Relaxed structures: Ba2TiSnO6

A uniaxial stress strained Ba2TiSnO6 along [001]. Positive strain is tensile. The atoms and the rest of the lattice relaxed, so that the only stress is the imposed one.

Ba2TiSnO6 (Pmm2), -1.6% uniaxial strain along [001], relaxed in r2SCAN (VASP):
{"group": "Pmm2", "cell": {"a": 4.083, "b": 8.127, "c": 4.055}, "sites": [["Ba", "2h", 0.5, 0.2565, 0.4232], ["O", "1a", 0, 0, 0.4284], ["O", "1b", 0, 0.5, 0.4457], ["O", "1c", 0.5, 0, 0.9278], ["O", "1d", 0.5, 0.5, 0.933], ["O", "2g", 0, 0.2586, 0.9334], ["Sn", "1a", 0, 0, 0.9278], ["Ti", "1b", 0, 0.5, 0.9041]]}

Ba2TiSnO6 (Pmm2), -1.6% uniaxial strain along [001], relaxed in PBE (Quantum ESPRESSO):
{"group": "Pmm2", "cell": {"a": 4.118, "b": 8.178, "c": 4.12}, "sites": [["Ba", "2h", 0.5, 0.2568, 0.4204], ["O", "1a", 0, 0, 0.4286], ["O", "1b", 0, 0.5, 0.4531], ["O", "1c", 0.5, 0, 0.928], ["O", "1d", 0.5, 0.5, 0.9339], ["O", "2g", 0, 0.2598, 0.9359], ["Sn", "1a", 0, 0, 0.9276], ["Ti", "1b", 0, 0.5, 0.8962]]}

Ba2TiSnO6 (Pmm2), -0.8% uniaxial strain along [001], relaxed in r2SCAN (VASP):
{"group": "Pmm2", "cell": {"a": 4.075, "b": 8.111, "c": 4.088}, "sites": [["Ba", "2h", 0.5, 0.2563, 0.4223], ["O", "1a", 0, 0, 0.4283], ["O", "1b", 0, 0.5, 0.4489], ["O", "1c", 0.5, 0, 0.9277], ["O", "1d", 0.5, 0.5, 0.9337], ["O", "2g", 0, 0.2585, 0.9341], ["Sn", "1a", 0, 0, 0.9276], ["Ti", "1b", 0, 0.5, 0.901]]}

Ba2TiSnO6 (Pmm2), -0.8% uniaxial strain along [001], relaxed in PBE (Quantum ESPRESSO):
{"group": "Pmm2", "cell": {"a": 4.111, "b": 8.162, "c": 4.153}, "sites": [["Ba", "2h", 0.5, 0.2566, 0.4193], ["O", "1a", 0, 0, 0.4285], ["O", "1b", 0, 0.5, 0.456], ["O", "1c", 0.5, 0, 0.9279], ["O", "1d", 0.5, 0.5, 0.9343], ["O", "2g", 0, 0.2597, 0.9367], ["Sn", "1a", 0, 0, 0.9273], ["Ti", "1b", 0, 0.5, 0.894]]}

Ba2TiSnO6 (Pmm2), +0.8% uniaxial strain along [001], relaxed in r2SCAN (VASP):
{"group": "Pmm2", "cell": {"a": 4.061, "b": 8.081, "c": 4.154}, "sites": [["Ba", "2h", 0.5, 0.2559, 0.4204], ["O", "1a", 0, 0, 0.4282], ["O", "1b", 0, 0.5, 0.4547], ["O", "1c", 0.5, 0, 0.9273], ["O", "1d", 0.5, 0.5, 0.9348], ["O", "2g", 0, 0.2583, 0.9355], ["Sn", "1a", 0, 0, 0.9271], ["Ti", "1b", 0, 0.5, 0.8962]]}

Ba2TiSnO6 (Pmm2), +0.8% uniaxial strain along [001], relaxed in PBE (Quantum ESPRESSO):
{"group": "Pmm2", "cell": {"a": 4.097, "b": 8.131, "c": 4.22}, "sites": [["Ba", "2h", 0.5, 0.2561, 0.417], ["O", "1a", 0, 0, 0.4283], ["O", "1b", 0, 0.5, 0.4615], ["O", "1c", 0.5, 0, 0.9279], ["O", "1d", 0.5, 0.5, 0.9353], ["O", "2g", 0, 0.2595, 0.9382], ["Sn", "1a", 0, 0, 0.9263], ["Ti", "1b", 0, 0.5, 0.8903]]}

Ba2TiSnO6 (Pmm2), +1.6% uniaxial strain along [001], relaxed in r2SCAN (VASP):
{"group": "Pmm2", "cell": {"a": 4.055, "b": 8.066, "c": 4.187}, "sites": [["Ba", "2h", 0.5, 0.2557, 0.4193], ["O", "1a", 0, 0, 0.4282], ["O", "1b", 0, 0.5, 0.4575], ["O", "1c", 0.5, 0, 0.9272], ["O", "1d", 0.5, 0.5, 0.9353], ["O", "2g", 0, 0.2582, 0.9361], ["Sn", "1a", 0, 0, 0.9268], ["Ti", "1b", 0, 0.5, 0.8942]]}

Ba2TiSnO6 (Pmm2), +1.6% uniaxial strain along [001], relaxed in PBE (Quantum ESPRESSO):
{"group": "Pmm2", "cell": {"a": 4.091, "b": 8.117, "c": 4.254}, "sites": [["Ba", "2h", 0.5, 0.2559, 0.4157], ["O", "1a", 0, 0, 0.4283], ["O", "1b", 0, 0.5, 0.4642], ["O", "1c", 0.5, 0, 0.9281], ["O", "1d", 0.5, 0.5, 0.9358], ["O", "2g", 0, 0.2594, 0.939], ["Sn", "1a", 0, 0, 0.9257], ["Ti", "1b", 0, 0.5, 0.8886]]}

Ba2TiSnO6 (Pmm2), +1.6% uniaxial strain along [001], other dimensions held, relaxed in r2SCAN (VASP):
{"group": "Pmm2", "cell": {"a": 4.068, "b": 8.096, "c": 4.187}, "sites": [["Ba", "2h", 0.5, 0.2557, 0.4191], ["O", "1a", 0, 0, 0.4282], ["O", "1b", 0, 0.5, 0.4579], ["O", "1c", 0.5, 0, 0.9274], ["O", "1d", 0.5, 0.5, 0.9352], ["O", "2g", 0, 0.2583, 0.9361], ["Sn", "1a", 0, 0, 0.9268], ["Ti", "1b", 0, 0.5, 0.8941]]}

Ba2TiSnO6 (Pmm2), +1.6% uniaxial strain along [001], other dimensions held, relaxed in PBE (Quantum ESPRESSO):
{"group": "Pmm2", "cell": {"a": 4.104, "b": 8.147, "c": 4.254}, "sites": [["Ba", "2h", 0.5, 0.2559, 0.4155], ["O", "1a", 0, 0, 0.4283], ["O", "1b", 0, 0.5, 0.4646], ["O", "1c", 0.5, 0, 0.9282], ["O", "1d", 0.5, 0.5, 0.9358], ["O", "2g", 0, 0.2594, 0.9389], ["Sn", "1a", 0, 0, 0.9257], ["Ti", "1b", 0, 0.5, 0.8885]]}
